Relaxed structures: NbIrCu4

In NbIrCu4, one Cu atom in 16 was replaced by Zn, Ru or Pd. All runs used one cell of 24 atoms, in which the atoms and the lattice relaxed.

Zn substituting for Cu in NbIrCu4 (F-43m), 1 in 16, relaxed in r2SCAN:
{"group": "R3m", "cell": {"a": 9.515, "c": 11.66}, "sites": [["Cu", "9b", 0.0014, 0.5007, 0.6244], ["Cu", "9b", 0.0837, 0.1675, 0.7917], ["Cu", "9b", 0.167, 0.0835, 0.4581], ["Cu", "18c", 0.0841, 0.4167, 0.7918], ["Ir", "3a", 0, 0, 0.2525], ["Ir", "9b", 0.0005, 0.5003, 0.2498], ["Nb", "3a", 0, 0, 0.9992], ["Nb", "9b", 0.005, 0.5025, 0.0004], ["Zn", "3a", 0, 0, 0.6239]]}

Zn substituting for Cu in NbIrCu4 (F-43m), 1 in 16, relaxed in PBEsol:
{"group": "R3m", "cell": {"a": 9.475, "c": 11.611}, "sites": [["Cu", "9b", 0.0013, 0.5007, 0.6245], ["Cu", "9b", 0.0837, 0.1675, 0.7917], ["Cu", "9b", 0.167, 0.0835, 0.4581], ["Cu", "18c", 0.0841, 0.4167, 0.7918], ["Ir", "3a", 0, 0, 0.2524], ["Ir", "9b", 0.0002, 0.5001, 0.2498], ["Nb", "3a", 0, 0, 0.9991], ["Nb", "9b", 0.0049, 0.5025, 0.0004], ["Zn", "3a", 0, 0, 0.624]]}

Zn substituting for Cu in NbIrCu4 (F-43m), 1 in 16, relaxed in r2SCAN+rVV10:
{"group": "R3m", "cell": {"a": 9.482, "c": 11.616}, "sites": [["Cu", "9b", 0.0013, 0.5007, 0.6244], ["Cu", "9b", 0.0837, 0.1675, 0.7918], ["Cu", "9b", 0.167, 0.0835, 0.4581], ["Cu", "18c", 0.0841, 0.4167, 0.7918], ["Ir", "3a", 0, 0, 0.2523], ["Ir", "9b", 0.0006, 0.5003, 0.2499], ["Nb", "3a", 0, 0, 0.9993], ["Nb", "9b", 0.0048, 0.5024, 0.0004], ["Zn", "3a", 0, 0, 0.624]]}

Ru substituting for Cu in NbIrCu4 (F-43m), 1 in 16, relaxed in r2SCAN:
{"group": "R3m", "cell": {"a": 9.536, "c": 11.713}, "sites": [["Cu", "9b", 0.0841, 0.1682, 0.7966], ["Cu", "9b", 0.1661, 0.0831, 0.4528], ["Cu", "9b", 0.167, 0.334, 0.9584], ["Cu", "18c", 0.0002, 0.2507, 0.126], ["Ir", "3a", 0, 0, 0.2421], ["Ir", "9b", 0.1685, 0.337, 0.5839], ["Nb", "3a", 0, 0, 0.0025], ["Nb", "9b", 0.1713, 0.3426, 0.3336], ["Ru", "3a", 0, 0, 0.6235]]}

Ru substituting for Cu in NbIrCu4 (F-43m), 1 in 16, relaxed in PBEsol:
{"group": "R3m", "cell": {"a": 9.489, "c": 11.675}, "sites": [["Cu", "9b", 0.084, 0.168, 0.7965], ["Cu", "9b", 0.1662, 0.0831, 0.4529], ["Cu", "9b", 0.1669, 0.3338, 0.9584], ["Cu", "18c", 0.0002, 0.2506, 0.1259], ["Ir", "3a", 0, 0, 0.2425], ["Ir", "9b", 0.1682, 0.3363, 0.584], ["Nb", "3a", 0, 0, 0.0027], ["Nb", "9b", 0.1711, 0.3422, 0.3335], ["Ru", "3a", 0, 0, 0.6235]]}

Ru substituting for Cu in NbIrCu4 (F-43m), 1 in 16, relaxed in r2SCAN+rVV10:
{"group": "R3m", "cell": {"a": 9.501, "c": 11.672}, "sites": [["Cu", "9b", 0.0841, 0.1682, 0.7965], ["Cu", "9b", 0.1663, 0.0831, 0.4529], ["Cu", "9b", 0.1669, 0.3339, 0.9584], ["Cu", "18c", 0.0002, 0.2506, 0.126], ["Ir", "3a", 0, 0, 0.2426], ["Ir", "9b", 0.1685, 0.3371, 0.5838], ["Nb", "3a", 0, 0, 0.0023], ["Nb", "9b", 0.1709, 0.3419, 0.3337], ["Ru", "3a", 0, 0, 0.6234]]}

Pd substituting for Cu in NbIrCu4 (F-43m), 1 in 16, relaxed in r2SCAN:
{"group": "R3m", "cell": {"a": 9.539, "c": 11.713}, "sites": [["Cu", "9b", 0.0843, 0.1687, 0.7965], ["Cu", "9b", 0.1671, 0.0835, 0.4538], ["Cu", "9b", 0.1671, 0.3342, 0.9583], ["Cu", "18c", 0.0832, 0.4162, 0.7921], ["Ir", "3a", 0, 0, 0.2466], ["Ir", "9b", 0.1696, 0.3393, 0.5827], ["Nb", "3a", 0, 0, 0.0017], ["Nb", "9b", 0.1676, 0.3353, 0.3336], ["Pd", "3a", 0, 0, 0.6247]]}

Pd substituting for Cu in NbIrCu4 (F-43m), 1 in 16, relaxed in PBEsol:
{"group": "R3m", "cell": {"a": 9.495, "c": 11.67}, "sites": [["Cu", "9b", 0.0842, 0.1685, 0.7966], ["Cu", "9b", 0.167, 0.0835, 0.4537], ["Cu", "9b", 0.1671, 0.3341, 0.9583], ["Cu", "18c", 0.0832, 0.4162, 0.7921], ["Ir", "3a", 0, 0, 0.2465], ["Ir", "9b", 0.1693, 0.3387, 0.5828], ["Nb", "3a", 0, 0, 0.002], ["Nb", "9b", 0.1677, 0.3354, 0.3334], ["Pd", "3a", 0, 0, 0.6247]]}

Pd substituting for Cu in NbIrCu4 (F-43m), 1 in 16, relaxed in r2SCAN+rVV10:
{"group": "R3m", "cell": {"a": 9.505, "c": 11.672}, "sites": [["Cu", "9b", 0.0843, 0.1687, 0.7965], ["Cu", "9b", 0.1671, 0.3341, 0.9583], ["Cu", "9b", 0.1671, 0.0835, 0.4538], ["Cu", "18c", 0.0832, 0.4162, 0.7921], ["Ir", "3a", 0, 0, 0.2467], ["Ir", "9b", 0.1696, 0.3392, 0.5827], ["Nb", "3a", 0, 0, 0.0017], ["Nb", "9b", 0.1676, 0.3351, 0.3335], ["Pd", "3a", 0, 0, 0.6247]]}
